Relaxed structures: Y2BiO2

In Y2BiO2, one O atom in 10 was replaced by N or S. All runs used one cell of 25 atoms, in which the atoms and the lattice relaxed.

Y2BiO2 (I4/mmm), relaxed in r2SCAN+D3(BJ)-ATM:
{"group": "I4/mmm", "cell": {"a": 3.856, "c": 13.421}, "sites": [["Bi", "2a", 0, 0, 0], ["O", "4d", 0, 0.5, 0.25], ["Y", "4e", 0, 0, 0.332]]}

Y2BiO2 (I4/mmm), relaxed in HSE03:
{"group": "I4/mmm", "cell": {"a": 3.861, "c": 13.517}, "sites": [["Bi", "2a", 0, 0, 0], ["O", "4d", 0, 0.5, 0.25], ["Y", "4e", 0, 0, 0.3308]]}

N substituting for O in Y2BiO2 (I4/mmm), 1 in 10, relaxed in r2SCAN:
{"group": "I-4", "cell": {"a": 8.653, "c": 13.8}, "sites": [["Bi", "2a", 0, 0, 0], ["Bi", "8g", 0.1014, 0.7012, 0.5003], ["N", "2c", 0, 0.5, 0.25], ["O", "2d", 0, 0.5, 0.75], ["O", "8g", 0.1006, 0.1945, 0.2495], ["O", "8g", 0.1014, 0.2016, 0.7475], ["Y", "4e", 0, 0, 0.3296], ["Y", "8g", 0.0975, 0.7014, 0.8289], ["Y", "8g", 0.0987, 0.6954, 0.1725]]}

N substituting for O in Y2BiO2 (I4/mmm), 1 in 10, relaxed in PBEsol:
{"group": "I-4", "cell": {"a": 8.578, "c": 13.641}, "sites": [["Bi", "2a", 0, 0, 0], ["Bi", "8g", 0.101, 0.7004, 0.5001], ["N", "2c", 0, 0.5, 0.25], ["O", "2d", 0, 0.5, 0.75], ["O", "8g", 0.1006, 0.1948, 0.2496], ["O", "8g", 0.1014, 0.2015, 0.7474], ["Y", "4e", 0, 0, 0.3304], ["Y", "8g", 0.0975, 0.7013, 0.8296], ["Y", "8g", 0.0988, 0.6957, 0.1718]]}

N substituting for O in Y2BiO2 (I4/mmm), 1 in 10, relaxed in r2SCAN+D3(BJ)-ATM:
{"group": "I-4", "cell": {"a": 8.625, "c": 13.716}, "sites": [["Bi", "2a", 0, 0, 0], ["Bi", "8g", 0.1015, 0.7009, 0.5003], ["N", "2c", 0, 0.5, 0.25], ["O", "2d", 0, 0.5, 0.75], ["O", "8g", 0.1006, 0.1945, 0.2495], ["O", "8g", 0.1014, 0.2016, 0.7474], ["Y", "4e", 0, 0, 0.3303], ["Y", "8g", 0.0975, 0.7014, 0.8295], ["Y", "8g", 0.0987, 0.6955, 0.1719]]}

N substituting for O in Y2BiO2 (I4/mmm), 1 in 10, relaxed in HSE06:
{"group": "I-4", "cell": {"a": 8.635, "c": 13.821}, "sites": [["Bi", "2a", 0, 0, 0], ["Bi", "8g", 0.1013, 0.7012, 0.5003], ["N", "2c", 0, 0.5, 0.25], ["O", "2d", 0, 0.5, 0.75], ["O", "8g", 0.1006, 0.1945, 0.2495], ["O", "8g", 0.1014, 0.2016, 0.7475], ["Y", "4e", 0, 0, 0.3289], ["Y", "8g", 0.0976, 0.7014, 0.8282], ["Y", "8g", 0.0987, 0.6954, 0.1732]]}

N substituting for O in Y2BiO2 (I4/mmm), 1 in 10, relaxed in HSE03:
{"group": "I-4", "cell": {"a": 8.64, "c": 13.831}, "sites": [["Bi", "2a", 0, 0, 0], ["Bi", "8g", 0.1013, 0.7012, 0.5003], ["N", "2c", 0, 0.5, 0.25], ["O", "2d", 0, 0.5, 0.75], ["O", "8g", 0.1006, 0.1945, 0.2495], ["O", "8g", 0.1014, 0.2016, 0.7475], ["Y", "4e", 0, 0, 0.3289], ["Y", "8g", 0.0976, 0.7014, 0.8281], ["Y", "8g", 0.0987, 0.6954, 0.1733]]}

S substituting for O in Y2BiO2 (I4/mmm), 1 in 10, relaxed in r2SCAN:
{"group": "I-4", "cell": {"a": 8.799, "c": 13.599}, "sites": [["Bi", "2a", 0, 0, 0], ["Bi", "8g", 0.0921, 0.7038, 0.4995], ["O", "2d", 0, 0.5, 0.75], ["O", "8g", 0.0975, 0.2038, 0.7493], ["O", "8g", 0.1013, 0.1925, 0.2476], ["S", "2c", 0, 0.5, 0.25], ["Y", "4e", 0, 0, 0.3287], ["Y", "8g", 0.1013, 0.6986, 0.8305], ["Y", "8g", 0.1143, 0.7221, 0.1614]]}

S substituting for O in Y2BiO2 (I4/mmm), 1 in 10, relaxed in PBEsol:
{"group": "I-4", "cell": {"a": 8.72, "c": 13.44}, "sites": [["Bi", "2a", 0, 0, 0], ["Bi", "8g", 0.0924, 0.7024, 0.4989], ["O", "2d", 0, 0.5, 0.75], ["O", "8g", 0.0971, 0.2036, 0.7488], ["O", "8g", 0.1011, 0.1935, 0.2478], ["S", "2c", 0, 0.5, 0.25], ["Y", "4e", 0, 0, 0.3296], ["Y", "8g", 0.1012, 0.6987, 0.8312], ["Y", "8g", 0.1141, 0.722, 0.1608]]}

S substituting for O in Y2BiO2 (I4/mmm), 1 in 10, relaxed in r2SCAN+D3(BJ)-ATM:
{"group": "I-4", "cell": {"a": 8.769, "c": 13.521}, "sites": [["Bi", "2a", 0, 0, 0], ["Bi", "8g", 0.0919, 0.7032, 0.4993], ["O", "2d", 0, 0.5, 0.75], ["O", "8g", 0.0974, 0.2038, 0.7492], ["O", "8g", 0.1013, 0.1927, 0.2476], ["S", "2c", 0, 0.5, 0.25], ["Y", "4e", 0, 0, 0.3293], ["Y", "8g", 0.1013, 0.6986, 0.8311], ["Y", "8g", 0.1142, 0.7221, 0.1609]]}

S substituting for O in Y2BiO2 (I4/mmm), 1 in 10, relaxed in HSE06:
{"group": "I-4", "cell": {"a": 8.779, "c": 13.611}, "sites": [["Bi", "2a", 0, 0, 0], ["Bi", "8g", 0.0911, 0.7035, 0.4994], ["O", "2d", 0, 0.5, 0.75], ["O", "8g", 0.0975, 0.2038, 0.7495], ["O", "8g", 0.1013, 0.1926, 0.2476], ["S", "2c", 0, 0.5, 0.25], ["Y", "4e", 0, 0, 0.3279], ["Y", "8g", 0.1014, 0.6986, 0.8299], ["Y", "8g", 0.1142, 0.7221, 0.1619]]}

S substituting for O in Y2BiO2 (I4/mmm), 1 in 10, relaxed in HSE03:
{"group": "I-4", "cell": {"a": 8.785, "c": 13.62}, "sites": [["Bi", "2a", 0, 0, 0], ["Bi", "8g", 0.0916, 0.7036, 0.4994], ["O", "2d", 0, 0.5, 0.75], ["O", "8g", 0.0975, 0.2038, 0.7494], ["O", "8g", 0.1013, 0.1926, 0.2476], ["S", "2c", 0, 0.5, 0.25], ["Y", "4e", 0, 0, 0.3278], ["Y", "8g", 0.1014, 0.6986, 0.8298], ["Y", "8g", 0.1142, 0.7221, 0.162]]}
